Crystal record: Mn2Co3Ni2 (I4mm)

This crystal was modelled from Fe2Co3Ni2 (Fmm2; itself made from Fe by substitution) by replacing Fe by Mn.

The DFT code relaxed the cell in PBE, with the DFT code's soft PAW datasets, plane waves to 420 eV, Gaussian smearing of 0.1 eV. That geometry also served for r2SCAN. A copy was also relaxed with the machine-learned potential PET-OMat-S.

Computing times, on virtual CPUs of a shared Intel Xeon (Granite Rapids) server
Method | k-points | One run
PBE | 14×14×14 | 2.2 min on 16 CPUs
r2SCAN | 14×14×14 | 4.1 min on 8 CPUs
PET-OMat-S | n/a | under 1 s on 1 CPU
One run is the wall time to compute the 7-atom cell from scratch, at fixed geometry with those k-points, plus any analysis of its bands, orbitals and charges, which differs between methods.

The density of states is a broadened average over interpolated bands, and can be 20% or more from the value at the Fermi level itself. The formation energy's elemental references include antiferromagnetic fcc Mn. The spins were started parallel, and another order may lie lower.

{"space_group": "I4mm (No. 107)", "abc_angstrom": [2.493, 2.493, 24.702], "angles": [90, 90, 90], "sites": [["Mn", "2a", 0, 0, 0.8579], ["Mn", "2a", 0, 0, 0.4296], ["Co", "2a", 0, 0, 0.0002], ["Co", "2a", 0, 0, 0.5716], ["Co", "2a", 0, 0, 0.1422], ["Ni", "2a", 0, 0, 0.7129], ["Ni", "2a", 0, 0, 0.2855]]}

Property | Method and value
Formation energy (eV/atom) | PET-OMat-S gives 0.017
Spin moment per atom (μB) | r2SCAN gives 1.81
Volume per atom (Å³) | PET-OMat-S gives 10.76
Bulk modulus (GPa) | PET-OMat-S gives 96
Density of states at E_F (states/eV per atom) | r2SCAN gives 0.87

At 0 K, PET-OMat-S finds no imaginary vibration at the zone centre. In PBE it is unstable against its elements.